Relaxed structures: ZrRhPtAu

In ZrRhPtAu, every Zr atom was replaced by Ti, Y or Hf. Each began in the structure of ZrRhPtAu, and the atoms and the lattice relaxed within its symmetry.

ZrRhPtAu (Pmmm), relaxed in optB86b-vdW (VASP):
{"group": "Pmmm", "cell": {"a": 3.852, "b": 4.057, "c": 4.192}, "sites": [["Au", "1g", 0, 0.5, 0.5], ["Pt", "1d", 0.5, 0, 0.5], ["Rh", "1f", 0.5, 0.5, 0], ["Zr", "1a", 0, 0, 0]]}

ZrRhPtAu (Pmmm), relaxed in r2SCAN+SOC (our DFT code):
{"group": "Pmmm", "cell": {"a": 3.847, "b": 4.048, "c": 4.195}, "sites": [["Au", "1g", 0, 0.5, 0.5], ["Pt", "1d", 0.5, 0, 0.5], ["Rh", "1f", 0.5, 0.5, 0], ["Zr", "1a", 0, 0, 0]]}

ZrRhPtAu (Pmmm), relaxed in MS-B86bl (VASP):
{"group": "Pmmm", "cell": {"a": 3.848, "b": 4.035, "c": 4.17}, "sites": [["Au", "1g", 0, 0.5, 0.5], ["Pt", "1d", 0.5, 0, 0.5], ["Rh", "1f", 0.5, 0.5, 0], ["Zr", "1a", 0, 0, 0]]}

ZrRhPtAu (Pmmm), relaxed in LDA (SIESTA):
{"group": "Pmmm", "cell": {"a": 3.8, "b": 4.005, "c": 4.135}, "sites": [["Au", "1g", 0, 0.5, 0.5], ["Pt", "1d", 0.5, 0, 0.5], ["Rh", "1f", 0.5, 0.5, 0], ["Zr", "1a", 0, 0, 0]]}

TiRhPtAu (Pmmm), relaxed in PBEsol (our DFT code):
{"group": "Pmmm", "cell": {"a": 3.769, "b": 3.929, "c": 4.026}, "sites": [["Au", "1g", 0, 0.5, 0.5], ["Pt", "1d", 0.5, 0, 0.5], ["Rh", "1f", 0.5, 0.5, 0], ["Ti", "1a", 0, 0, 0]]}

TiRhPtAu (Pmmm), relaxed in r2SCAN+SOC (our DFT code):
{"group": "Pmmm", "cell": {"a": 3.779, "b": 3.951, "c": 4.053}, "sites": [["Au", "1g", 0, 0.5, 0.5], ["Pt", "1d", 0.5, 0, 0.5], ["Rh", "1f", 0.5, 0.5, 0], ["Ti", "1a", 0, 0, 0]]}

TiRhPtAu (Pmmm), relaxed in MS-B86bl (VASP):
{"group": "Pmmm", "cell": {"a": 3.781, "b": 3.94, "c": 4.033}, "sites": [["Au", "1g", 0, 0.5, 0.5], ["Pt", "1d", 0.5, 0, 0.5], ["Rh", "1f", 0.5, 0.5, 0], ["Ti", "1a", 0, 0, 0]]}

TiRhPtAu (Pmmm), relaxed in HSE06 (our DFT code):
{"group": "Pmmm", "cell": {"a": 3.753, "b": 3.946, "c": 4.062}, "sites": [["Au", "1g", 0, 0.5, 0.5], ["Pt", "1d", 0.5, 0, 0.5], ["Rh", "1f", 0.5, 0.5, 0], ["Ti", "1a", 0, 0, 0]]}

YRhPtAu (Pmmm), relaxed in PBEsol (our DFT code):
{"group": "Pmmm", "cell": {"a": 3.964, "b": 4.108, "c": 4.173}, "sites": [["Au", "1g", 0, 0.5, 0.5], ["Pt", "1d", 0.5, 0, 0.5], ["Rh", "1f", 0.5, 0.5, 0], ["Y", "1a", 0, 0, 0]]}

YRhPtAu (Pmmm), relaxed in r2SCAN+SOC (our DFT code):
{"group": "Pmmm", "cell": {"a": 3.99, "b": 4.131, "c": 4.219}, "sites": [["Au", "1g", 0, 0.5, 0.5], ["Pt", "1d", 0.5, 0, 0.5], ["Rh", "1f", 0.5, 0.5, 0], ["Y", "1a", 0, 0, 0]]}

YRhPtAu (Pmmm), relaxed in MS-B86bl (VASP):
{"group": "Pmmm", "cell": {"a": 3.995, "b": 4.128, "c": 4.182}, "sites": [["Au", "1g", 0, 0.5, 0.5], ["Pt", "1d", 0.5, 0, 0.5], ["Rh", "1f", 0.5, 0.5, 0], ["Y", "1a", 0, 0, 0]]}

YRhPtAu (Pmmm), relaxed in HSE06 (our DFT code):
{"group": "Pmmm", "cell": {"a": 3.976, "b": 4.116, "c": 4.238}, "sites": [["Au", "1g", 0, 0.5, 0.5], ["Pt", "1d", 0.5, 0, 0.5], ["Rh", "1f", 0.5, 0.5, 0], ["Y", "1a", 0, 0, 0]]}

HfRhPtAu (Pmmm), relaxed in PBEsol (our DFT code):
{"group": "Pmmm", "cell": {"a": 3.821, "b": 4.017, "c": 4.145}, "sites": [["Au", "1g", 0, 0.5, 0.5], ["Hf", "1a", 0, 0, 0], ["Pt", "1d", 0.5, 0, 0.5], ["Rh", "1f", 0.5, 0.5, 0]]}

HfRhPtAu (Pmmm), relaxed in optB86b-vdW (VASP):
{"group": "Pmmm", "cell": {"a": 3.839, "b": 4.043, "c": 4.168}, "sites": [["Au", "1g", 0, 0.5, 0.5], ["Hf", "1a", 0, 0, 0], ["Pt", "1d", 0.5, 0, 0.5], ["Rh", "1f", 0.5, 0.5, 0]]}

HfRhPtAu (Pmmm), relaxed in r2SCAN+SOC (our DFT code):
{"group": "Pmmm", "cell": {"a": 3.833, "b": 4.035, "c": 4.169}, "sites": [["Au", "1g", 0, 0.5, 0.5], ["Hf", "1a", 0, 0, 0], ["Pt", "1d", 0.5, 0, 0.5], ["Rh", "1f", 0.5, 0.5, 0]]}

HfRhPtAu (Pmmm), relaxed in MS-B86bl (VASP):
{"group": "Pmmm", "cell": {"a": 3.829, "b": 4.016, "c": 4.141}, "sites": [["Au", "1g", 0, 0.5, 0.5], ["Hf", "1a", 0, 0, 0], ["Pt", "1d", 0.5, 0, 0.5], ["Rh", "1f", 0.5, 0.5, 0]]}

HfRhPtAu (Pmmm), relaxed in HSE06 (our DFT code):
{"group": "Pmmm", "cell": {"a": 3.812, "b": 4.031, "c": 4.197}, "sites": [["Au", "1g", 0, 0.5, 0.5], ["Hf", "1a", 0, 0, 0], ["Pt", "1d", 0.5, 0, 0.5], ["Rh", "1f", 0.5, 0.5, 0]]}

HfRhPtAu (Pmmm), relaxed in LDA (SIESTA):
{"group": "Pmmm", "cell": {"a": 3.781, "b": 3.991, "c": 4.109}, "sites": [["Au", "1g", 0, 0.5, 0.5], ["Hf", "1a", 0, 0, 0], ["Pt", "1d", 0.5, 0, 0.5], ["Rh", "1f", 0.5, 0.5, 0]]}

TiRhPtAu (Pmmm), held on the lattice of ZrRhPtAu, relaxed in r2SCAN (our DFT code):
{"group": "Pmmm", "cell": {"a": 3.845, "b": 4.056, "c": 4.2}, "sites": [["Au", "1g", 0, 0.5, 0.5], ["Pt", "1d", 0.5, 0, 0.5], ["Rh", "1f", 0.5, 0.5, 0], ["Ti", "1a", 0, 0, 0]]}

TiRhPtAu (Pmmm), held on the lattice of ZrRhPtAu, relaxed in PBEsol (our DFT code):
{"group": "Pmmm", "cell": {"a": 3.83, "b": 4.025, "c": 4.164}, "sites": [["Au", "1g", 0, 0.5, 0.5], ["Pt", "1d", 0.5, 0, 0.5], ["Rh", "1f", 0.5, 0.5, 0], ["Ti", "1a", 0, 0, 0]]}

TiRhPtAu (Pmmm), held on the lattice of ZrRhPtAu, relaxed in r2SCAN+SOC (our DFT code):
{"group": "Pmmm", "cell": {"a": 3.847, "b": 4.048, "c": 4.195}, "sites": [["Au", "1g", 0, 0.5, 0.5], ["Pt", "1d", 0.5, 0, 0.5], ["Rh", "1f", 0.5, 0.5, 0], ["Ti", "1a", 0, 0, 0]]}

TiRhPtAu (Pmmm), held on the lattice of ZrRhPtAu, relaxed in MS-B86bl (VASP):
{"group": "Pmmm", "cell": {"a": 3.848, "b": 4.035, "c": 4.17}, "sites": [["Au", "1g", 0, 0.5, 0.5], ["Pt", "1d", 0.5, 0, 0.5], ["Rh", "1f", 0.5, 0.5, 0], ["Ti", "1a", 0, 0, 0]]}

TiRhPtAu (Pmmm), held on the lattice of ZrRhPtAu, relaxed in HSE06 (our DFT code):
{"group": "Pmmm", "cell": {"a": 3.819, "b": 4.037, "c": 4.211}, "sites": [["Au", "1g", 0, 0.5, 0.5], ["Pt", "1d", 0.5, 0, 0.5], ["Rh", "1f", 0.5, 0.5, 0], ["Ti", "1a", 0, 0, 0]]}
